Relaxed structures: Mg2Ir2Al

Films of Mg2Ir2Al with (100) faces were cut to different thicknesses. Each has the bulk's composition, and bare surfaces. Indices refer to the conventional cell of the ordered crystal (Immm). The in-plane lattice was held at the bulk's, and all atoms relaxed.

Mg2Ir2Al (Immm), relaxed in optPBE-vdW (VASP):
{"group": "Immm", "cell": {"a": 3.889, "b": 5.667, "c": 7.802}, "sites": [["Al", "2b", 0, 0.5, 0.5], ["Ir", "4g", 0, 0.2703, 0], ["Mg", "4i", 0, 0, 0.2981]]}

The (100) surface of Mg2Ir2Al (Immm), 3.9 Å film, relaxed in r2SCAN (VASP):
10
Lattice="5.5886 0 0 0 7.778 0 0 0 14.9376" pbc="T T F"
Al 0 0 6.293
Mg 2.794 1.686 6.606
Mg 2.794 6.092 6.606
Ir 1.312 3.889 6.797
Ir 4.276 3.889 6.797
Ir 1.482 0 8.141
Ir 4.106 0 8.141
Mg 0 2.203 8.331
Mg 0 5.575 8.331
Al 2.794 3.889 8.645

The (100) surface of Mg2Ir2Al (Immm), 3.9 Å film, relaxed in PBEsol (VASP):
10
Lattice="5.5631 0 0 0 7.7483 0 0 0 14.9376" pbc="T T F"
Al 0 0 6.299
Mg 2.782 1.666 6.594
Mg 2.782 6.083 6.594
Ir 1.307 3.874 6.763
Ir 4.256 3.874 6.763
Ir 1.475 0 8.175
Ir 4.088 0 8.175
Mg 0 2.209 8.343
Mg 0 5.54 8.343
Al 2.782 3.874 8.639

The (100) surface of Mg2Ir2Al (Immm), 3.9 Å film, relaxed in optPBE-vdW (VASP):
10
Lattice="5.6665 0 0 0 7.8023 0 0 0 14.9376" pbc="T T F"
Al 0 0 6.229
Mg 2.833 1.711 6.568
Mg 2.833 6.091 6.568
Ir 1.326 3.901 6.833
Ir 4.341 3.901 6.833
Ir 1.508 0 8.104
Ir 4.159 0 8.104
Mg 0 2.19 8.37
Mg 0 5.612 8.37
Al 2.833 3.901 8.708

The (100) surface of Mg2Ir2Al (Immm), 5.8 Å film, relaxed in r2SCAN (VASP):
15
Lattice="5.5886 0 0 0 7.778 0 0 0 16.8751" pbc="T T F"
Al 0 0 6.518
Ir 1.319 3.889 6.491
Ir 4.269 3.889 6.491
Mg 2.794 1.621 6.64
Mg 2.794 6.157 6.64
Ir 1.488 0 8.438
Ir 4.1 0 8.438
Mg 0 2.421 8.438
Al 2.794 3.889 8.438
Mg 0 5.357 8.438
Mg 2.794 1.621 10.235
Mg 2.794 6.157 10.235
Al 0 0 10.357
Ir 1.319 3.889 10.384
Ir 4.269 3.889 10.384

The (100) surface of Mg2Ir2Al (Immm), 5.8 Å film, relaxed in PBEsol (VASP):
15
Lattice="5.5631 0 0 0 7.7483 0 0 0 16.8751" pbc="T T F"
Al 0 0 6.503
Ir 1.309 3.874 6.484
Ir 4.254 3.874 6.484
Mg 2.782 1.61 6.625
Mg 2.782 6.138 6.625
Ir 1.481 0 8.438
Ir 4.082 0 8.438
Mg 0 2.404 8.438
Al 2.782 3.874 8.438
Mg 0 5.344 8.438
Mg 2.782 1.61 10.25
Mg 2.782 6.138 10.25
Al 0 0 10.372
Ir 1.309 3.874 10.392
Ir 4.254 3.874 10.392

The (100) surface of Mg2Ir2Al (Immm), 5.8 Å film, relaxed in optPBE-vdW (VASP):
15
Lattice="5.6665 0 0 0 7.8023 0 0 0 16.8751" pbc="T T F"
Al 0 0 6.481
Ir 1.336 3.901 6.478
Ir 4.331 3.901 6.478
Mg 2.833 1.625 6.618
Mg 2.833 6.177 6.618
Ir 1.506 0 8.438
Ir 4.16 0 8.438
Mg 0 2.423 8.438
Al 2.833 3.901 8.438
Mg 0 5.379 8.438
Mg 2.833 1.625 10.257
Mg 2.833 6.177 10.257
Al 0 0 10.394
Ir 1.336 3.901 10.397
Ir 4.331 3.901 10.397

The (100) surface of Mg2Ir2Al (Immm), 7.8 Å film, relaxed in r2SCAN (VASP):
20
Lattice="5.5886 0 0 0 7.778 0 0 0 18.8127" pbc="T T F"
Al 0 0 6.469
Ir 1.308 3.889 6.612
Ir 4.281 3.889 6.612
Mg 2.794 1.67 6.652
Mg 2.794 6.108 6.652
Ir 1.496 0 8.325
Ir 4.092 0 8.325
Mg 0 2.369 8.444
Mg 0 5.409 8.444
Al 2.794 3.889 8.525
Al 0 0 10.288
Mg 2.794 1.52 10.369
Mg 2.794 6.258 10.369
Ir 1.298 3.889 10.488
Ir 4.291 3.889 10.488
Ir 1.486 0 12.2
Ir 4.102 0 12.2
Mg 0 2.219 12.161
Mg 0 5.559 12.161
Al 2.794 3.889 12.343

The (100) surface of Mg2Ir2Al (Immm), 7.8 Å film, relaxed in PBEsol (VASP):
20
Lattice="5.5631 0 0 0 7.7483 0 0 0 18.8127" pbc="T T F"
Al 0 0 6.452
Mg 2.782 1.649 6.619
Ir 1.299 3.874 6.586
Ir 4.264 3.874 6.586
Mg 2.782 6.099 6.619
Ir 1.491 0 8.33
Ir 4.072 0 8.33
Mg 0 2.358 8.446
Mg 0 5.391 8.446
Al 2.782 3.874 8.517
Al 0 0 10.296
Mg 2.782 1.516 10.367
Mg 2.782 6.232 10.367
Ir 1.29 3.874 10.483
Ir 4.273 3.874 10.483
Ir 1.482 0 12.226
Ir 4.081 0 12.226
Mg 0 2.225 12.194
Mg 0 5.523 12.194
Al 2.782 3.874 12.36

The (100) surface of Mg2Ir2Al (Immm), 7.8 Å film, relaxed in optPBE-vdW (VASP):
20
Lattice="5.6665 0 0 0 7.8023 0 0 0 18.8127" pbc="T T F"
Al 0 0 6.423
Mg 2.833 1.674 6.615
Ir 1.324 3.901 6.594
Ir 4.343 3.901 6.594
Mg 2.833 6.128 6.615
Ir 1.515 0 8.313
Ir 4.151 0 8.313
Mg 0 2.374 8.448
Mg 0 5.428 8.448
Al 2.833 3.901 8.519
Al 0 0 10.294
Mg 2.833 1.527 10.365
Mg 2.833 6.275 10.365
Ir 1.318 3.901 10.5
Ir 4.349 3.901 10.5
Ir 1.51 0 12.219
Ir 4.157 0 12.219
Mg 0 2.227 12.198
Mg 0 5.575 12.198
Al 2.833 3.901 12.39
